Crystal record: MgSn3O4 (C2/m)

The starting structure is that of SnO (P4/nmm), with 1/4 of the Sn replaced by Mg in one ordered arrangement.

Structure relaxed by HSE06+D3 in the program VASP. Relaxed separately: r2SCAN+D3(BJ) (our DFT code) and the machine-learned potential MACE-MPA-0+D3(BJ).

Computing times, on virtual CPUs of a shared AMD EPYC server
Method | k-points | One run
HSE06+D3 (VASP) | 2×2×2 | not given
r2SCAN+D3(BJ) (our DFT code) | 4×4×5 | 95 s on 1 CPU
r2SCAN (VASP) | 4×4×5 | not given
MVS (VASP) | 4×4×5 | not given
HSEsol (VASP) | 2×2×2 | not given
MACE-MPA-0+D3(BJ) | n/a | under 1 s on 1 CPU
One run is the wall time to compute the 16-atom cell from scratch, at fixed geometry with those k-points, plus any analysis of its bands, orbitals and charges, which differs between methods. Semilocal runs correct the energies, forces and stresses of HSE06+D3 (VASP) and HSEsol (VASP) for a coarse k-mesh, and a single run's time leaves them out.

HSE06+D3 (VASP): In tests on layered crystals, this functional mostly had a layer's own lattice within 1%, but put the layers 2 to 3% too far apart. The HSE06+D3 k-mesh is coarse, which can put its gap about 0.05 eV off.

Property | Method and value
Band gap (eV) | HSE06+D3 gives 1.74, r2SCAN+D3(BJ) gives 1.33
Formation energy (eV/atom) | r2SCAN+D3(BJ) gives −1.667, MACE-MPA-0+D3(BJ) gives −1.711
Volume per atom (Å³) | HSE06+D3 gives 17.33, r2SCAN+D3(BJ) gives 17.15, MACE-MPA-0+D3(BJ) gives 17.66
Bulk modulus (GPa) | MACE-MPA-0+D3(BJ) gives 40
Harmonic-mean hole mass (m_e) | r2SCAN+D3(BJ) gives 0.76
Shear modulus (GPa) | MACE-MPA-0+D3(BJ) gives 15

At 0 K, rVV10 in our DFT code finds no imaginary vibration at the zone centre.

The crystal is monoclinic (C2/m). Its primitive cell in POSCAR format:
MgSn3O4
1.0
4.8061 -5.3644 0.03
4.8061 5.3644 0.03
-4.7706 0 5.3464
O Mg Sn
8 2 6
Direct
0.1204 0.8796 0.5
0.8678 0.6168 0.0092
0.6168 0.8678 0.0092
0.3689 0.6311 0.5
0.1322 0.3832 0.9908
0.8796 0.1204 0.5
0.6311 0.3689 0.5
0.3832 0.1322 0.9908
0.3355 0.3355 0.2482
0.6645 0.6645 0.7518
0.2362 0.7468 0.2486
0.7638 0.2532 0.7514
0.2434 0.2434 0.7374
0.2532 0.7638 0.7514
0.7468 0.2362 0.2486
0.7566 0.7566 0.2626

Mg has 4 O at 1.99 Å; Sn has 4 O at 2.18 to 2.22 Å.